Relaxed structures: SnGeTe3

Biaxial strain was applied to SnGeTe3 in the (0001) plane. Positive strain is tensile. Indices refer to the conventional cell of the ordered crystal (P-31m). The atoms and the rest of the lattice relaxed, so that the only stress is the imposed one.

SnGeTe3 (P-31m), relaxed in optB88-vdW (SIESTA):
{"group": "P-31m", "cell": {"a": 7.353, "c": 7.123}, "sites": [["Ge", "2e", 0, 0, 0.1748], ["Sn", "2c", "1/3", "2/3", 0], ["Te", "6k", 0, 0.3448, 0.2878]]}

SnGeTe3 (P-31m), -1% biaxial strain in the (0001) plane, relaxed in r2SCAN+rVV10 (VASP):
{"group": "P-31m", "cell": {"a": 7.093, "c": 7.231}, "sites": [["Ge", "2e", 0, 0, 0.1681], ["Sn", "2c", "1/3", "2/3", 0], ["Te", "6k", 0, 0.3457, 0.2791]]}

SnGeTe3 (P-31m), -1% biaxial strain in the (0001) plane, relaxed in rev-vdW-DF2 (VASP):
{"group": "P-31m", "cell": {"a": 7.149, "c": 7.083}, "sites": [["Ge", "2e", 0, 0, 0.1737], ["Sn", "2c", "1/3", "2/3", 0], ["Te", "6k", 0, 0.3471, 0.2892]]}

SnGeTe3 (P-31m), -1% biaxial strain in the (0001) plane, relaxed in optB88-vdW (SIESTA):
{"group": "P-31m", "cell": {"a": 7.277, "c": 7.197}, "sites": [["Ge", "2e", 0, 0, 0.1734], ["Sn", "2c", "1/3", "2/3", 0], ["Te", "6k", 0, 0.3463, 0.2874]]}

SnGeTe3 (P-31m), -2% biaxial strain in the (0001) plane, relaxed in r2SCAN+rVV10 (VASP):
{"group": "P-31m", "cell": {"a": 7.022, "c": 7.31}, "sites": [["Ge", "2e", 0, 0, 0.1663], ["Sn", "2c", "1/3", "2/3", 0], ["Te", "6k", 0, 0.3476, 0.2781]]}

SnGeTe3 (P-31m), -2% biaxial strain in the (0001) plane, relaxed in rev-vdW-DF2 (VASP):
{"group": "P-31m", "cell": {"a": 7.076, "c": 7.153}, "sites": [["Ge", "2e", 0, 0, 0.1721], ["Sn", "2c", "1/3", "2/3", 0], ["Te", "6k", 0, 0.3491, 0.2885]]}

SnGeTe3 (P-31m), -2% biaxial strain in the (0001) plane, relaxed in optB88-vdW (SIESTA):
{"group": "P-31m", "cell": {"a": 7.203, "c": 7.285}, "sites": [["Ge", "2e", 0, 0, 0.1715], ["Sn", "2c", "1/3", "2/3", 0], ["Te", "6k", 0, 0.3482, 0.2862]]}

SnGeTe3 (P-31m), -3% biaxial strain in the (0001) plane, relaxed in r2SCAN+rVV10 (VASP):
{"group": "P-31m", "cell": {"a": 6.95, "c": 7.385}, "sites": [["Ge", "2e", 0, 0, 0.1646], ["Sn", "2c", "1/3", "2/3", 0], ["Te", "6k", 0, 0.3496, 0.2773]]}

SnGeTe3 (P-31m), -3% biaxial strain in the (0001) plane, relaxed in rev-vdW-DF2 (VASP):
{"group": "P-31m", "cell": {"a": 7.004, "c": 7.217}, "sites": [["Ge", "2e", 0, 0, 0.1706], ["Sn", "2c", "1/3", "2/3", 0], ["Te", "6k", 0, 0.351, 0.2881]]}

SnGeTe3 (P-31m), -3% biaxial strain in the (0001) plane, relaxed in optB88-vdW (SIESTA):
{"group": "P-31m", "cell": {"a": 7.13, "c": 7.352}, "sites": [["Ge", "2e", 0, 0, 0.17], ["Sn", "2c", "1/3", "2/3", 0], ["Te", "6k", 0, 0.35, 0.2859]]}

SnGeTe3 (P-31m), -3% biaxial strain in the (0001) plane, other dimensions held, relaxed in r2SCAN+rVV10 (VASP):
{"group": "P-31m", "cell": {"a": 6.95, "c": 7.162}, "sites": [["Ge", "2e", 0, 0, 0.1692], ["Sn", "2c", "1/3", "2/3", 0], ["Te", "6k", 0, 0.3494, 0.2846]]}

SnGeTe3 (P-31m), -3% biaxial strain in the (0001) plane, other dimensions held, relaxed in rev-vdW-DF2 (VASP):
{"group": "P-31m", "cell": {"a": 7.004, "c": 7.006}, "sites": [["Ge", "2e", 0, 0, 0.1746], ["Sn", "2c", "1/3", "2/3", 0], ["Te", "6k", 0, 0.3509, 0.2944]]}

SnGeTe3 (P-31m), -3% biaxial strain in the (0001) plane, other dimensions held, relaxed in optB88-vdW (SIESTA):
{"group": "P-31m", "cell": {"a": 7.13, "c": 7.129}, "sites": [["Ge", "2e", 0, 0, 0.1742], ["Sn", "2c", "1/3", "2/3", 0], ["Te", "6k", 0, 0.3498, 0.292]]}
